Relaxed structures: LiHgP

The amount of Se in strained LiHgP was varied, by putting it in place of one P atom in cells of 24 and 12 atoms. In each cell the atoms and the lattice normal to the strained plane relaxed.

Se substituting for P in LiHgP (R3m), under +3% of biaxial strain in the (111) plane, 12.5% Se, relaxed in PBE (GPAW):
{"group": "R3m", "cell": {"a": 8.973, "c": 21.385}, "sites": [["Hg", "3a", 0, 0, 0.3589], ["Hg", "3a", 0, 0, 0.8738], ["Hg", "9b", 0.041, 0.5205, 0.8789], ["Hg", "9b", 0.1684, 0.3368, 0.7071], ["Li", "3a", 0, 0, 0.1206], ["Li", "3a", 0, 0, 0.6233], ["Li", "9b", 0.0109, 0.5054, 0.1268], ["Li", "9b", 0.0127, 0.5063, 0.6263], ["P", "3a", 0, 0, 0.9999], ["P", "9b", 0.0045, 0.5023, 0.4997], ["P", "9b", 0.1688, 0.3377, 0.3353], ["Se", "3a", 0, 0, 0.5015]]}

Se substituting for P in LiHgP (R3m), under +3% of biaxial strain in the (111) plane, 25% Se, relaxed in PBE (GPAW):
{"group": "R3m", "cell": {"a": 8.973, "c": 10.973}, "sites": [["Hg", "3a", 0, 0, 0.2775], ["Hg", "9b", 0.0367, 0.5184, 0.2409], ["Li", "3a", 0, 0, 0.7627], ["Li", "9b", 0.0171, 0.5086, 0.7457], ["P", "9b", 0, 0.5, 0.9999], ["Se", "3a", 0, 0, 0]]}
